Relaxed structures: TiV2NiSi2

One point defect at a time was put into TiV2NiSi2: Ti vacancy; Ni vacancy. The perfect cell has 24 atoms. Its lattice was held, and the atoms relaxed.

TiV2NiSi2 (R-3m), relaxed in SG4 (VASP):
{"group": "R-3m", "cell": {"a": 3.675, "c": 23.321}, "sites": [["Ni", "3a", 0, 0, 0], ["Si", "6c", 0, 0, 0.1022], ["Ti", "3b", 0, 0, 0.5], ["V", "6c", 0, 0, 0.3777]]}

A neutral Ti vacancy in TiV2NiSi2 (R-3m), 24-atom cell, relaxed in r2SCAN (our DFT code):
{"group": "R-3m", "cell": {"a": 7.452, "c": 23.226}, "sites": [["Ni", "3b", 0, 0, 0.5], ["Ni", "9d", 0, 0.5, 0.5], ["Si", "6c", 0, 0, 0.3986], ["Si", "18h", 0.0044, 0.5022, 0.6015], ["Ti", "9e", 0, 0.5, 0], ["V", "6c", 0, 0, 0.1198], ["V", "18h", 0.0033, 0.5016, 0.878]]}

A neutral Ti vacancy in TiV2NiSi2 (R-3m), 24-atom cell, relaxed in PBEsol (our DFT code):
{"group": "R-3m", "cell": {"a": 7.372, "c": 23.213}, "sites": [["Ni", "3b", 0, 0, 0.5], ["Ni", "9d", 0, 0.5, 0.5], ["Si", "6c", 0, 0, 0.3985], ["Si", "18h", 0.0273, 0.5136, 0.6055], ["Ti", "9e", 0, 0.5, 0], ["V", "6c", 0, 0, 0.1243], ["V", "18h", 0.0076, 0.5038, 0.8797]]}

A neutral Ti vacancy in TiV2NiSi2 (R-3m), 24-atom cell, relaxed in SG4 (VASP):
{"group": "R-3m", "cell": {"a": 7.351, "c": 23.321}, "sites": [["Ni", "3b", 0, 0, 0.5], ["Ni", "9d", 0, 0.5, 0.5], ["Si", "6c", 0, 0, 0.3985], ["Si", "18h", 0.0321, 0.5161, 0.6064], ["Ti", "9e", 0, 0.5, 0], ["V", "6c", 0, 0, 0.1248], ["V", "18h", 0.0086, 0.5043, 0.8802]]}

A neutral Ni vacancy in TiV2NiSi2 (R-3m), 24-atom cell, relaxed in r2SCAN (our DFT code):
{"group": "R-3m", "cell": {"a": 7.452, "c": 23.226}, "sites": [["Ni", "9e", 0, 0.5, 0], ["Si", "6c", 0, 0, 0.1078], ["Si", "18h", 0.0098, 0.5049, 0.9021], ["Ti", "3b", 0, 0, 0.5], ["Ti", "9d", 0, 0.5, 0.5], ["V", "6c", 0, 0, 0.3762], ["V", "18h", 0.0456, 0.5228, 0.6273]]}

A neutral Ni vacancy in TiV2NiSi2 (R-3m), 24-atom cell, relaxed in PBEsol (our DFT code):
{"group": "R-3m", "cell": {"a": 7.372, "c": 23.213}, "sites": [["Ni", "9e", 0, 0.5, 0], ["Si", "6c", 0, 0, 0.1085], ["Si", "18h", 0.0122, 0.5061, 0.9018], ["Ti", "3b", 0, 0, 0.5], ["Ti", "9d", 0, 0.5, 0.5], ["V", "6c", 0, 0, 0.3769], ["V", "18h", 0.0484, 0.5242, 0.6276]]}

A neutral Ni vacancy in TiV2NiSi2 (R-3m), 24-atom cell, relaxed in SG4 (VASP):
{"group": "R-3m", "cell": {"a": 7.351, "c": 23.321}, "sites": [["Ni", "9e", 0, 0.5, 0], ["Si", "6c", 0, 0, 0.1086], ["Si", "18h", 0.0134, 0.5067, 0.9019], ["Ti", "3b", 0, 0, 0.5], ["Ti", "9d", 0, 0.5, 0.5], ["V", "6c", 0, 0, 0.3771], ["V", "18h", 0.0486, 0.5243, 0.6273]]}
